Relaxed structures: WGe2

One point defect at a time was put into WGe2: Ge vacancy; H interstitial. The perfect cell has 27 atoms. Its lattice was held, and the atoms relaxed.

A neutral H interstitial in WGe2 (I4/mmm), 27-atom cell, relaxed in PBEsol (GPAW):
{"group": "Imm2", "cell": {"a": 9.918, "b": 9.918, "c": 8.197}, "sites": [["Ge", "2b", 0, 0.5, 0.013], ["Ge", "2b", 0, 0.5, 0.3397], ["Ge", "4c", 0.1657, 0, 0.5155], ["Ge", "4c", 0.1668, 0, 0.8406], ["Ge", "4d", 0, 0.1676, 0.3408], ["Ge", "4d", 0, 0.1832, 0.0067], ["Ge", "8e", 0.1663, 0.333, 0.5128], ["Ge", "8e", 0.1695, 0.3353, 0.8377], ["H", "2a", 0, 0, 0.0761], ["W", "2b", 0, 0.5, 0.6759], ["W", "4c", 0.1675, 0, 0.1777], ["W", "4d", 0, 0.1672, 0.6782], ["W", "8e", 0.167, 0.3334, 0.1769]]}
